Relaxed structures: Sc2ZnO4

One point defect at a time was put into Sc2ZnO4: Sc vacancy (6-fold site); Zn-on-Sc antisite (4-fold site). The perfect cell has 28 atoms. Its lattice was held, and the atoms relaxed.

Sc2ZnO4 (R3m), relaxed in r2SCAN+D3(BJ):
{"group": "R3m", "cell": {"a": 6.216, "c": 14.732}, "sites": [["O", "3a", 0, 0, 0.2573], ["O", "3a", 0, 0, 0.7417], ["O", "9b", 0.0174, 0.5087, 0.2548], ["O", "9b", 0.1767, 0.3535, 0.0798], ["Sc", "3a", 0, 0, 0.121], ["Sc", "9b", 0.1684, 0.3369, 0.3325], ["Zn", "3a", 0, 0, 0.5012], ["Zn", "3a", 0, 0, 0.8775]]}

A neutral Sc vacancy (6-fold site) in Sc2ZnO4 (R3m), 28-atom cell, spin-polarized, relaxed in r2SCAN:
27
Lattice="3.1164 -5.3977 0 3.1164 5.3977 0 0 3.5985 9.8614" pbc="T T T"
O 4.548 -0.973 1.202
O 2.913 1.682 1.231
O 3.222 -3.579 1.272
O 1.628 -0.818 1.272
Zn 3.004 5.333 1.869
Zn 3.06 -1.832 2.434
Sc 3.075 1.775 3.173
O 3.084 -0.144 3.745
O 1.417 2.743 3.745
O 4.754 2.745 3.734
O 3.093 5.384 3.828
Sc 6.2 1.774 4.944
Sc 4.636 4.482 4.944
Sc 1.551 4.494 4.957
O 3.099 -1.809 6.031
O 4.739 0.84 6.06
O 1.481 0.855 6.072
O 3.097 3.684 6.06
Zn 3.116 1.799 6.691
Zn 3.257 5.479 7.458
Sc 3.169 -1.769 8.052
O 3.311 1.912 8.631
O 4.595 4.458 8.602
O 3.042 7.148 8.602
O 1.709 4.585 8.683
Sc 3.208 3.681 9.841
Sc 1.675 6.336 9.841

A neutral Sc vacancy (6-fold site) in Sc2ZnO4 (R3m), 28-atom cell, spin-polarized, relaxed in PBEsol:
27
Lattice="3.1073 -5.3819 0 3.1073 5.3819 0 0 3.5879 9.8086" pbc="T T T"
O 4.601 -0.932 1.178
O 2.957 1.707 1.192
O 3.265 -3.522 1.299
O 1.689 -0.794 1.299
Zn 3.085 5.369 1.835
Zn 3.029 -1.839 2.382
Sc 3.066 1.77 3.118
O 3.092 -0.145 3.729
O 1.421 2.75 3.729
O 4.732 2.732 3.729
O 3.091 5.373 3.825
Sc 6.194 1.775 4.915
Sc 1.55 4.483 4.921
Sc 4.634 4.477 4.915
O 3.094 -1.801 6.001
O 4.728 0.84 6.042
O 1.491 0.861 6.031
O 3.091 3.674 6.042
Zn 3.099 1.789 6.728
Zn 3.19 5.43 7.401
Sc 3.107 -1.794 8.019
O 4.524 4.44 8.51
O 2.999 7.08 8.51
O 3.291 1.9 8.629
O 1.652 4.542 8.644
Sc 3.151 3.623 9.795
Sc 1.606 6.3 9.795

A neutral Sc vacancy (6-fold site) in Sc2ZnO4 (R3m), 28-atom cell, spin-polarized, relaxed in r2SCAN+D3(BJ):
27
Lattice="3.1079 -5.3831 0 3.1079 5.3831 0 0 3.5887 9.8212" pbc="T T T"
O 4.534 -0.971 1.204
O 2.914 1.682 1.225
O 3.205 -3.57 1.255
O 1.618 -0.823 1.255
Zn 2.998 5.32 1.856
Zn 3.043 -1.832 2.417
Sc 3.065 1.769 3.161
O 3.072 -0.148 3.725
O 1.407 2.734 3.725
O 4.74 2.737 3.717
O 3.084 5.369 3.809
Sc 4.652 -0.903 4.934
Sc 6.181 1.769 4.925
Sc 4.622 4.468 4.925
O 3.089 -1.805 6.009
O 4.722 0.837 6.039
O 1.478 0.853 6.049
O 3.086 3.671 6.039
Zn 3.105 1.793 6.67
Zn 3.25 5.465 7.43
Sc 3.168 -1.76 8.025
O 3.299 1.905 8.6
O 4.592 4.455 8.574
O 1.715 4.579 8.641
O 3.046 7.132 8.574
Sc 3.202 3.671 9.804
Sc 1.673 6.321 9.804

A neutral Zn-on-Sc antisite (4-fold site) in Sc2ZnO4 (R3m), 28-atom cell, spin-polarized, relaxed in r2SCAN:
28
Lattice="3.1164 -5.3977 0 3.1164 5.3977 0 0 3.5985 9.8614" pbc="T T T"
O 3.116 1.799 1.107
O 3.116 -3.493 1.171
O 1.649 -0.952 1.171
O 4.583 -0.952 1.171
Zn 3.116 5.398 1.812
Zn 3.116 -1.799 2.44
Sc 3.116 1.799 3.11
O 3.116 -0.103 3.757
O 1.469 2.75 3.757
O 4.764 2.75 3.757
O 3.116 5.398 3.838
Sc 1.562 4.5 4.965
Sc 4.671 4.5 4.965
Sc 3.116 7.193 4.965
O 3.116 -1.799 6.033
O 1.467 0.847 6.123
O 4.766 0.847 6.123
O 3.116 3.704 6.123
Zn 3.116 1.799 6.786
Zn 3.116 5.398 7.402
Zn 3.116 -1.799 8.027
O 1.66 4.557 8.656
O 4.573 4.557 8.656
O 3.116 7.08 8.656
O 3.116 1.799 8.759
Sc 1.572 0.908 9.84
Sc 4.661 0.908 9.84
Sc 3.116 3.582 9.84

A neutral Zn-on-Sc antisite (4-fold site) in Sc2ZnO4 (R3m), 28-atom cell, spin-polarized, relaxed in PBEsol:
28
Lattice="3.1073 -5.3819 0 3.1073 5.3819 0 0 3.5879 9.8086" pbc="T T T"
O 3.107 1.794 1.104
O 3.107 -3.484 1.166
O 1.643 -0.949 1.166
O 4.571 -0.949 1.166
Zn 3.107 5.382 1.805
Zn 3.107 -1.794 2.428
Sc 3.107 1.794 3.097
O 3.107 -0.103 3.734
O 1.464 2.743 3.734
O 4.75 2.743 3.734
O 3.107 5.382 3.818
Sc 1.557 4.487 4.94
Sc 4.657 4.487 4.94
Sc 3.107 7.171 4.94
O 3.107 -1.794 5.999
O 1.468 0.848 6.08
O 4.746 0.848 6.08
O 3.107 3.687 6.08
Zn 3.107 1.794 6.746
Zn 3.107 5.382 7.363
Zn 3.107 -1.794 7.99
O 1.651 4.541 8.618
O 4.564 4.541 8.618
O 3.107 7.064 8.618
O 3.107 1.794 8.715
Sc 1.565 0.904 9.785
Sc 4.649 0.904 9.785
Sc 3.107 3.574 9.785

A neutral Zn-on-Sc antisite (4-fold site) in Sc2ZnO4 (R3m), 28-atom cell, spin-polarized, relaxed in r2SCAN+D3(BJ):
28
Lattice="3.1079 -5.3831 0 3.1079 5.3831 0 0 3.5887 9.8212" pbc="T T T"
O 3.108 1.794 1.102
O 3.108 -3.485 1.169
O 1.644 -0.949 1.169
O 4.572 -0.949 1.169
Zn 3.108 5.383 1.805
Zn 3.108 -1.794 2.43
Sc 3.108 1.794 3.099
O 3.108 -0.104 3.74
O 1.464 2.744 3.74
O 4.752 2.744 3.74
O 3.108 5.383 3.82
Sc 1.557 4.488 4.946
Sc 4.659 4.488 4.946
Sc 3.108 7.174 4.946
O 3.108 -1.794 6.011
O 1.465 0.846 6.098
O 4.75 0.846 6.098
O 3.108 3.691 6.098
Zn 3.108 1.794 6.756
Zn 3.108 5.383 7.372
Zn 3.108 -1.794 7.998
O 1.653 4.543 8.62
O 4.563 4.543 8.62
O 3.108 7.063 8.62
O 3.108 1.794 8.721
Sc 1.567 0.905 9.799
Sc 4.649 0.905 9.799
Sc 3.108 3.573 9.799
